Relaxed structures: PdSeO3

Biaxial strain was applied to a sheet of PdSeO3 in its plane. Positive strain is tensile. Only the atoms relaxed in the strained cells.

A sheet of PdSeO3, relaxed in PBEsol (GPAW):
10
Lattice="6.4483 0 0 0 3.9059 0 0 0 17.0736" pbc="T T F"
Se 4.836 0.277 6.561
O 3.47 3.194 6.783
O 6.202 3.194 6.783
O 4.836 1.086 8.198
Pd 0 2.234 8.537
Pd 3.224 2.234 8.537
O 1.612 3.383 8.875
O 0.246 1.275 10.291
O 2.978 1.275 10.291
Se 1.612 0.286 10.513

A sheet of PdSeO3, -1.5% biaxial strain in its plane, relaxed in PBEsol (GPAW):
10
Lattice="6.3519 0 0 0 3.8475 0 0 0 17.0736" pbc="T T F"
Se 4.764 0.255 6.527
O 3.4 3.109 6.749
O 6.128 3.109 6.749
O 4.764 1.03 8.182
Pd 0 2.201 8.537
Pd 3.176 2.201 8.537
O 1.588 3.372 8.891
O 0.224 1.293 10.325
O 2.952 1.293 10.325
Se 1.588 0.299 10.546

A sheet of PdSeO3, +1.5% biaxial strain in its plane, relaxed in PBEsol (GPAW):
10
Lattice="6.5453 0 0 0 3.9647 0 0 0 17.0736" pbc="T T F"
Se 4.909 0.3 6.595
O 3.54 3.28 6.819
O 6.278 3.28 6.819
O 4.909 1.144 8.214
Pd 0 2.268 8.537
Pd 3.273 2.268 8.537
O 1.636 3.391 8.859
O 0.268 1.255 10.254
O 3.005 1.255 10.254
Se 1.636 0.271 10.478

A sheet of PdSeO3, +3% biaxial strain in its plane, relaxed in PBEsol (GPAW):
10
Lattice="6.6421 0 0 0 4.0233 0 0 0 17.0736" pbc="T T F"
Se 4.982 0.322 6.631
O 3.61 3.368 6.859
O 6.353 3.368 6.859
O 4.982 1.204 8.231
Pd 0 2.301 8.537
Pd 3.321 2.301 8.537
O 1.661 3.399 8.843
O 0.289 1.235 10.215
O 3.032 1.235 10.215
Se 1.661 0.257 10.442
